Relaxed structures: CrHg5O6

In CrHg5O6, one Hg atom in 10 (site 1 of 3) was replaced by Al, Ga or Ag. All runs used one cell of 24 atoms, in which the atoms and the lattice relaxed.

CrHg5O6 (C2/c), relaxed in r2SCAN (VASP):
{"group": "C2/c", "cell": {"a": 11.296, "b": 11.817, "c": 6.671, "beta": 98.61}, "sites": [["Cr", "4e", 0, 0.3163, 0.25], ["Hg", "4a", 0, 0, 0], ["Hg", "8f", 0.1612, 0.2262, 0.7906], ["Hg", "8f", 0.2249, 0.4252, 0.6965], ["O", "8f", 0.0046, 0.2337, 0.0486], ["O", "8f", 0.1224, 0.3967, 0.2933], ["O", "8f", 0.1429, 0.0503, 0.8626]]}

CrHg5O6 (C2/c), relaxed in PBEsol (VASP):
{"group": "C2/c", "cell": {"a": 11.294, "b": 11.758, "c": 6.571, "beta": 99.12}, "sites": [["Cr", "4e", 0, 0.3168, 0.25], ["Hg", "4a", 0, 0, 0], ["Hg", "8f", 0.16, 0.2277, 0.7936], ["Hg", "8f", 0.2242, 0.4269, 0.6973], ["O", "8f", 0.0036, 0.2344, 0.0457], ["O", "8f", 0.1219, 0.3972, 0.2945], ["O", "8f", 0.1433, 0.0508, 0.8645]]}

Al substituting for Hg (site 1 of 3) in CrHg5O6 (C2/c), 1 in 10, relaxed in r2SCAN (VASP):
{"group": "P-1", "cell": {"a": 6.682, "b": 7.91, "c": 8.179, "alpha": 89.23, "beta": 88.89, "gamma": 81.17}, "sites": [["Al", "1d", 0.5, 0, 0], ["Cr", "2i", 0.2891, 0.7034, 0.2702], ["Hg", "1a", 0, 0, 0], ["Hg", "2i", 0.2057, 0.3843, 0.9126], ["Hg", "2i", 0.2394, 0.2048, 0.3188], ["Hg", "2i", 0.2791, 0.6779, 0.8111], ["Hg", "2i", 0.2825, 0.0785, 0.6095], ["O", "2i", 0.045, 0.7736, 0.233], ["O", "2i", 0.2418, 0.1416, 0.0521], ["O", "2i", 0.3371, 0.7456, 0.4599], ["O", "2i", 0.3371, 0.4941, 0.2343], ["O", "2i", 0.3839, 0.9191, 0.8142], ["O", "2i", 0.4276, 0.8108, 0.1367]]}

Al substituting for Hg (site 1 of 3) in CrHg5O6 (C2/c), 1 in 10, relaxed in PBEsol (VASP):
{"group": "P-1", "cell": {"a": 6.647, "b": 7.843, "c": 8.239, "alpha": 89.21, "beta": 88.49, "gamma": 80.54}, "sites": [["Al", "1d", 0.5, 0, 0], ["Cr", "2i", 0.2905, 0.7018, 0.2658], ["Hg", "1a", 0, 0, 0], ["Hg", "2i", 0.1994, 0.387, 0.9157], ["Hg", "2i", 0.2417, 0.2024, 0.318], ["Hg", "2i", 0.2774, 0.6823, 0.8183], ["Hg", "2i", 0.2827, 0.0831, 0.609], ["O", "2i", 0.0443, 0.7692, 0.2318], ["O", "2i", 0.238, 0.1426, 0.0543], ["O", "2i", 0.3396, 0.7495, 0.4499], ["O", "2i", 0.3433, 0.4907, 0.2359], ["O", "2i", 0.3869, 0.9223, 0.8116], ["O", "2i", 0.4268, 0.8062, 0.1295]]}

Ga substituting for Hg (site 1 of 3) in CrHg5O6 (C2/c), 1 in 10, relaxed in r2SCAN (VASP):
{"group": "P-1", "cell": {"a": 6.679, "b": 8.008, "c": 8.151, "alpha": 90.01, "beta": 91.3, "gamma": 99.06}, "sites": [["Cr", "2i", 0.284, 0.2983, 0.7201], ["Ga", "1d", 0.5, 0, 0], ["Hg", "1a", 0, 0, 0], ["Hg", "2i", 0.2055, 0.6169, 0.0831], ["Hg", "2i", 0.2463, 0.7876, 0.6736], ["Hg", "2i", 0.2758, 0.3305, 0.1934], ["Hg", "2i", 0.2818, 0.9252, 0.3882], ["O", "2i", 0.0449, 0.2261, 0.7708], ["O", "2i", 0.2346, 0.854, 0.9417], ["O", "2i", 0.3132, 0.2582, 0.5253], ["O", "2i", 0.3335, 0.5056, 0.7585], ["O", "2i", 0.3728, 0.0884, 0.1853], ["O", "2i", 0.4372, 0.1951, 0.8411]]}

Ga substituting for Hg (site 1 of 3) in CrHg5O6 (C2/c), 1 in 10, relaxed in PBEsol (VASP):
{"group": "P-1", "cell": {"a": 6.666, "b": 7.959, "c": 8.094, "alpha": 90.14, "beta": 92.1, "gamma": 99.85}, "sites": [["Cr", "2i", 0.2839, 0.2987, 0.7189], ["Ga", "1d", 0.5, 0, 0], ["Hg", "1a", 0, 0, 0], ["Hg", "2i", 0.199, 0.6155, 0.0834], ["Hg", "2i", 0.249, 0.7839, 0.6732], ["Hg", "2i", 0.2731, 0.3293, 0.1945], ["Hg", "2i", 0.2843, 0.923, 0.3874], ["O", "2i", 0.0459, 0.2275, 0.7712], ["O", "2i", 0.2306, 0.853, 0.9409], ["O", "2i", 0.3061, 0.2576, 0.5236], ["O", "2i", 0.3385, 0.5069, 0.7564], ["O", "2i", 0.3789, 0.0907, 0.1872], ["O", "2i", 0.4393, 0.1969, 0.8382]]}

Ag substituting for Hg (site 1 of 3) in CrHg5O6 (C2/c), 1 in 10, spin-polarized, relaxed in r2SCAN (VASP):
{"group": "P-1", "cell": {"a": 6.52, "b": 8.138, "c": 8.251, "alpha": 92.61, "beta": 94.26, "gamma": 97.8}, "sites": [["Ag", "1d", 0.5, 0, 0], ["Cr", "2i", 0.2484, 0.3195, 0.6862], ["Hg", "1a", 0, 0, 0], ["Hg", "2i", 0.2166, 0.6206, 0.0709], ["Hg", "2i", 0.2249, 0.7892, 0.6535], ["Hg", "2i", 0.28, 0.9469, 0.3934], ["Hg", "2i", 0.2902, 0.3469, 0.1898], ["O", "2i", 0.0398, 0.2326, 0.7741], ["O", "2i", 0.2037, 0.2879, 0.4864], ["O", "2i", 0.206, 0.839, 0.9275], ["O", "2i", 0.2972, 0.5239, 0.7394], ["O", "2i", 0.3514, 0.0966, 0.1949], ["O", "2i", 0.4497, 0.2298, 0.7528]]}

Ag substituting for Hg (site 1 of 3) in CrHg5O6 (C2/c), 1 in 10, spin-polarized, relaxed in PBEsol (VASP):
{"group": "P-1", "cell": {"a": 6.456, "b": 8.121, "c": 8.193, "alpha": 92.52, "beta": 95.25, "gamma": 98.22}, "sites": [["Ag", "1d", 0.5, 0, 0], ["Cr", "2i", 0.2477, 0.3207, 0.6847], ["Hg", "1a", 0, 0, 0], ["Hg", "2i", 0.2111, 0.6193, 0.0719], ["Hg", "2i", 0.2207, 0.7881, 0.6538], ["Hg", "2i", 0.2845, 0.9443, 0.3926], ["Hg", "2i", 0.289, 0.3455, 0.1909], ["O", "2i", 0.0399, 0.2332, 0.7735], ["O", "2i", 0.1963, 0.2889, 0.4842], ["O", "2i", 0.2055, 0.8386, 0.9277], ["O", "2i", 0.2986, 0.5246, 0.7379], ["O", "2i", 0.3553, 0.0962, 0.1941], ["O", "2i", 0.4526, 0.2332, 0.7501]]}
